Relaxed structures: Ta2RuN3

Films of Ta2RuN3 with (10-10) faces were cut to different thicknesses. Each has the bulk's composition, and bare surfaces. Indices refer to the conventional cell of the ordered crystal (P-62m). The in-plane lattice was held at the bulk's, and all atoms relaxed.

Ta2RuN3 (P-62m), relaxed in r2SCAN:
{"group": "P-62m", "cell": {"a": 5.149, "c": 2.881}, "sites": [["N", "3f", 0, 0.3942, 0], ["Ru", "1a", 0, 0, 0], ["Ta", "2d", "1/3", "2/3", 0.5]]}

Ta2RuN3 (P-62m), relaxed in r2SCAN+SOC:
{"group": "P-62m", "cell": {"a": 5.15, "c": 2.879}, "sites": [["N", "3f", 0, 0.3943, 0], ["Ru", "1a", 0, 0, 0], ["Ta", "2d", "1/3", "2/3", 0.5]]}

The (10-10) surface of Ta2RuN3 (P-62m), 4.4 Å film, relaxed in r2SCAN:
6
Lattice="5.1492 0 0 0 2.8814 0 0 0 16.489" pbc="T T F"
N 3.679 0 6.567
Ta 4.98 1.441 6.883
N 0.656 0 8.245
Ru 2.623 0 8.245
Ta 4.98 1.441 9.606
N 3.679 0 9.922

The (10-10) surface of Ta2RuN3 (P-62m), 4.4 Å film, relaxed in PBEsol:
6
Lattice="5.1191 0 0 0 2.8741 0 0 0 16.489" pbc="T T F"
N 3.64 0 6.578
Ta 4.97 1.437 6.888
N 0.642 0 8.245
Ru 2.613 0 8.245
Ta 4.97 1.437 9.601
N 3.64 0 9.911

The (10-10) surface of Ta2RuN3 (P-62m), 4.4 Å film, relaxed in r2SCAN+SOC:
6
Lattice="5.1496 0 0 0 2.8795 0 0 0 16.489" pbc="T T F"
N 3.679 0 6.568
Ta 4.982 1.44 6.881
N 0.653 0 8.245
Ru 2.623 0 8.245
Ta 4.982 1.44 9.608
N 3.679 0 9.921

The (10-10) surface of Ta2RuN3 (P-62m), 8.9 Å film, relaxed in r2SCAN:
12
Lattice="5.1492 0 0 0 2.8814 0 0 0 20.9223" pbc="T T F"
N 3.681 0 6.393
Ta 4.873 1.441 6.917
Ru 2.628 0 8.145
N 0.607 0 8.289
Ta 0.051 1.441 9.758
N 3.607 0 9.925
N 1.033 0 10.998
Ta 2.626 1.441 11.165
N 3.182 0 12.633
Ru 0.053 0 12.777
Ta 2.299 1.441 14.005
N 1.106 0 14.529

The (10-10) surface of Ta2RuN3 (P-62m), 8.9 Å film, relaxed in PBEsol:
12
Lattice="5.1191 0 0 0 2.8741 0 0 0 20.9223" pbc="T T F"
N 3.617 0 6.442
Ta 4.856 1.437 6.942
Ru 2.611 0 8.162
N 0.607 0 8.293
Ta 0.066 1.437 9.764
N 3.599 0 9.922
N 1.04 0 11.001
Ta 2.626 1.437 11.158
N 3.167 0 12.63
Ru 0.051 0 12.76
Ta 2.297 1.437 13.981
N 1.058 0 14.481

The (10-10) surface of Ta2RuN3 (P-62m), 8.9 Å film, relaxed in r2SCAN+SOC:
12
Lattice="5.1496 0 0 0 2.8795 0 0 0 20.9223" pbc="T T F"
N 3.682 0 6.396
Ta 4.876 1.44 6.916
Ru 2.627 0 8.146
N 0.606 0 8.288
Ta 0.051 1.44 9.757
N 3.607 0 9.926
N 1.032 0 10.996
Ta 2.626 1.44 11.166
N 3.181 0 12.634
Ru 0.052 0 12.777
Ta 2.301 1.44 14.007
N 1.107 0 14.527

The (10-10) surface of Ta2RuN3 (P-62m), 13.3 Å film, relaxed in r2SCAN:
18
Lattice="5.1492 0 0 0 2.8814 0 0 0 25.3557" pbc="T T F"
N 3.59 0 6.425
Ta 4.807 1.441 6.889
N 0.579 0 8.237
Ru 2.602 0 8.205
Ta 0.071 1.441 9.722
N 3.627 0 9.951
N 1.074 0 10.946
Ta 2.632 1.441 11.186
Ru 0.045 0 12.678
N 3.184 0 12.678
Ta 2.632 1.441 14.17
N 1.074 0 14.41
N 3.627 0 15.404
Ta 0.071 1.441 15.633
N 0.579 0 17.119
Ru 2.602 0 17.151
Ta 4.807 1.441 18.467
N 3.59 0 18.931

The (10-10) surface of Ta2RuN3 (P-62m), 13.3 Å film, relaxed in PBEsol:
18
Lattice="5.1191 0 0 0 2.8741 0 0 0 25.3557" pbc="T T F"
N 3.549 0 6.478
Ta 4.804 1.437 6.932
Ru 2.578 0 8.212
N 0.575 0 8.267
Ta 0.07 1.437 9.752
N 3.6 0 9.954
N 1.072 0 10.958
Ta 2.62 1.437 11.197
Ru 0.047 0 12.678
N 3.17 0 12.678
Ta 2.62 1.437 14.159
N 1.072 0 14.398
N 3.6 0 15.402
Ta 0.07 1.437 15.604
N 0.575 0 17.088
Ru 2.578 0 17.144
Ta 4.804 1.437 18.424
N 3.549 0 18.878

The (10-10) surface of Ta2RuN3 (P-62m), 13.3 Å film, relaxed in r2SCAN+SOC:
18
Lattice="5.1496 0 0 0 2.8795 0 0 0 25.3557" pbc="T T F"
N 3.592 0 6.429
Ta 4.812 1.44 6.888
N 0.578 0 8.236
Ru 2.6 0 8.204
Ta 0.07 1.44 9.723
N 3.627 0 9.951
N 1.074 0 10.944
Ta 2.632 1.44 11.187
Ru 0.045 0 12.678
N 3.182 0 12.678
Ta 2.632 1.44 14.169
N 1.074 0 14.411
N 3.627 0 15.405
Ta 0.07 1.44 15.633
N 0.578 0 17.119
Ru 2.6 0 17.152
Ta 4.812 1.44 18.467
N 3.592 0 18.927

The (10-10) surface of Ta2RuN3 (P-62m), 17.7 Å film, relaxed in r2SCAN:
24
Lattice="5.1492 0 0 0 2.8814 0 0 0 29.789" pbc="T T F"
N 3.572 0 6.407
Ta 4.787 1.441 6.877
N 0.553 0 8.23
Ru 2.574 0 8.181
Ta 0.035 1.441 9.712
N 3.589 0 9.933
N 1.036 0 10.935
Ta 2.596 1.441 11.17
N 3.182 0 12.647
Ru 0.052 0 12.699
Ta 2.664 1.441 14.147
N 1.105 0 14.428
N 3.68 0 15.361
Ta 0.09 1.441 15.642
N 0.607 0 17.142
Ru 2.626 0 17.09
Ta 0.022 1.441 18.619
N 3.611 0 18.854
N 1.015 0 19.856
Ta 2.61 1.441 20.077
Ru 0 0 21.608
N 3.127 0 21.559
Ta 2.213 1.441 22.912
N 0.997 0 23.382

The (10-10) surface of Ta2RuN3 (P-62m), 17.7 Å film, relaxed in PBEsol:
24
Lattice="5.1191 0 0 0 2.8741 0 0 0 29.789" pbc="T T F"
N 3.53 0 6.473
Ta 4.784 1.437 6.931
Ru 2.552 0 8.205
N 0.55 0 8.273
Ta 0.036 1.437 9.754
N 3.565 0 9.95
N 1.034 0 10.962
Ta 2.585 1.437 11.194
Ru 0.05 0 12.711
N 3.165 0 12.662
Ta 2.648 1.437 14.153
N 1.096 0 14.428
N 3.655 0 15.361
Ta 0.088 1.437 15.636
N 0.606 0 17.127
Ru 2.609 0 17.078
Ta 0.026 1.437 18.595
N 3.594 0 18.827
N 1.005 0 19.839
Ta 2.595 1.437 20.035
N 3.109 0 21.516
Ru 5.112 0 21.584
Ta 2.225 1.437 22.858
N 0.971 0 23.316

The (10-10) surface of Ta2RuN3 (P-62m), 17.7 Å film, relaxed in r2SCAN+SOC:
24
Lattice="5.1496 0 0 0 2.8795 0 0 0 29.789" pbc="T T F"
N 3.573 0 6.41
Ta 4.791 1.44 6.877
N 0.551 0 8.23
Ru 2.572 0 8.18
Ta 0.034 1.44 9.713
N 3.588 0 9.933
N 1.035 0 10.935
Ta 2.595 1.44 11.171
N 3.181 0 12.647
Ru 0.052 0 12.701
Ta 2.667 1.44 14.147
N 1.109 0 14.43
N 3.684 0 15.359
Ta 0.092 1.44 15.642
N 0.606 0 17.142
Ru 2.627 0 17.088
Ta 0.021 1.44 18.618
N 3.61 0 18.854
N 1.013 0 19.856
Ta 2.609 1.44 20.076
N 3.125 0 21.559
Ru 5.147 0 21.609
Ta 2.216 1.44 22.912
N 0.998 0 23.379
